Orthorhombic Ba3CdSn4O12 from first principles

Ba3CdSn4O12 was modelled from SrSnO3 (Imma) by replacing 75% of the Sr by Ba in an ordered pattern, then replacing Sr by Cd.

Method
PBEsol: plane-wave DFT (VASP), gave the structure
HSE06@PBE: hybrid DFT (GPAW), at the PBEsol geometry
MACE-MPA-0: machine-learned potential, relaxed for itself

Computing times, on virtual CPUs of a shared server
Method | k-points | One run
PBEsol (VASP) | 4×3×3 | not given
TASK (GPAW) | 4×3×3 | 12 min on 8 CPUs
HSE06@PBE (GPAW) | 2×2×2 | 4.3 min on 6 CPUs
MACE-MPA-0 | n/a | under 1 s on 1 CPU
One run is the wall time to compute the 20-atom cell from scratch, at fixed geometry with those k-points, plus any analysis of its bands, orbitals and charges, which differs between methods.

A machine-learned potential finds that this structure, once disturbed, distorts and gains at least 6 meV per atom.

Structure
The crystal is orthorhombic (Pmm2). Its primitive cell in POSCAR format:
Ba3CdSn4O12
1.0
5.8241 0 0
0 -5.7982 0
0 0 -8.1554
O Ba Cd Sn
12 3 1 4
Direct
0.7655 0.7637 0.4574
0.2581 0.2586 0.9699
0.2345 0.7637 0.0426
0.7419 0.2586 0.5301
0.2581 0.2586 0.5301
0.7655 0.7637 0.0426
0.2345 0.7637 0.4574
0.7419 0.2586 0.9699
0 0.3872 0.25
0.5 0.9492 0.75
0.5 0.0513 0.25
0 0.5478 0.75
0.5 0.4992 0.25
0 0.0046 0.75
0.5 0.4965 0.75
0 0.9803 0.25
0 0.495 0.0047
0.5 0.0025 0.4955
0.5 0.0025 0.0045
0 0.495 0.4953

Properties
Property | Method and value
Band gap (eV) | PBEsol gives 1.03, HSE06@PBE gives 2.51
Formation energy (eV/atom) | PBEsol gives −2.055, MACE-MPA-0 gives −2.084
Volume per atom (Å³) | PBEsol gives 13.77, MACE-MPA-0 gives 14.24
Harmonic-mean electron mass (m_e) | PBEsol gives 0.235

In PBEsol the gap is indirect; the valence edge is mainly O p; the conduction edge is mainly Sn s and O s. In GPAW, PBEsol gives a band gap of 1.13 eV.

Stability
At 0 K, MACE-MPA-0 finds it unstable, with imaginary vibration at the zone centre (down to 101i cm⁻¹).